Relaxed structures: MnFe3

Films of MnFe3 with (010) faces were cut to different thicknesses. Each has the bulk's composition, and bare surfaces. Indices refer to the conventional cell of the ordered crystal (C2/m). On the cubic axes of the simpler crystal in which Mn and Fe aren't told apart, (010) is of the type {110}. The in-plane lattice was held at the bulk's, and all atoms relaxed.

The (010) surface of MnFe3 (C2/m), 3.6 Å film, relaxed in LDA (VASP) (doubtful):
12
Lattice="4.1516 0.0005 0 -1.3884 7.8313 0 0 0 15.3992" pbc="T T F"
Fe 2.076 0 6.603
Fe 0.641 1.937 6.609
Fe 2.122 5.895 6.609
Mn -0.694 3.916 6.669
Mn 0 0 7.7
Fe 2.674 1.946 7.7
Fe 1.382 3.916 7.7
Fe 0.089 5.886 7.7
Mn -0.694 3.916 8.73
Fe 2.076 0 8.796
Fe 0.641 1.937 8.791
Fe 2.122 5.895 8.791

The (010) surface of MnFe3 (C2/m), 4.8 Å film, relaxed in LDA (VASP) (doubtful):
16
Lattice="4.1516 0.0005 0 -1.3884 7.8313 0 0 0 16.5988" pbc="T T F"
Fe 2.076 0 6.654
Fe 0.702 1.952 6.665
Mn -0.694 3.916 6.679
Fe 2.062 5.88 6.665
Fe 2.767 1.953 7.621
Fe 1.382 3.916 7.633
Fe -0.004 5.879 7.621
Mn 0 0 7.662
Mn -0.694 3.916 8.937
Fe 2.076 0 8.966
Fe 0.69 1.963 8.977
Fe 2.073 5.869 8.977
Mn 0 0 9.92
Fe 2.756 1.965 9.934
Fe 1.382 3.916 9.945
Fe 0.007 5.867 9.934

The (010) surface of MnFe3 (C2/m), 6.0 Å film, relaxed in LDA (VASP) (doubtful):
20
Lattice="4.1516 0.0005 0 -1.3884 7.8313 0 0 0 17.7984" pbc="T T F"
Fe 2.076 0 6.639
Fe 0.694 1.942 6.637
Fe 2.069 5.89 6.637
Mn -0.694 3.916 6.658
Fe 2.755 1.962 7.649
Fe 1.382 3.916 7.641
Fe 0.008 5.87 7.649
Mn 0 0 7.658
Fe 2.076 0 8.899
Fe 0.688 1.973 8.899
Mn -0.694 3.916 8.899
Fe 2.076 5.858 8.899
Mn 0 0 10.141
Fe 2.755 1.962 10.15
Fe 0.008 5.87 10.15
Fe 1.382 3.916 10.157
Mn -0.694 3.916 11.14
Fe 2.076 0 11.159
Fe 0.694 1.942 11.161
Fe 2.069 5.89 11.161

The (010) surface of MnFe3 (C2/m), 7.2 Å film, relaxed in LDA (VASP) (doubtful):
24
Lattice="4.1516 0.0005 0 -1.3884 7.8313 0 0 0 18.998" pbc="T T F"
Fe 2.076 0 6.628
Fe 0.695 1.946 6.649
Fe 2.068 5.886 6.649
Mn -0.694 3.916 6.696
Mn 0 0 7.585
Fe 2.75 1.948 7.636
Fe 1.382 3.916 7.641
Fe 0.013 5.884 7.636
Fe 2.076 0 8.897
Fe 0.691 1.964 8.908
Mn -0.694 3.916 8.893
Fe 2.072 5.868 8.908
Mn 0 0 10.105
Fe 2.766 1.952 10.09
Fe 1.382 3.916 10.101
Fe -0.003 5.88 10.09
Fe 2.076 0 11.357
Fe 0.707 1.968 11.362
Mn -0.694 3.916 11.413
Fe 2.056 5.864 11.362
Mn 0 0 12.302
Fe 2.762 1.97 12.349
Fe 0.001 5.862 12.349
Fe 1.382 3.916 12.37
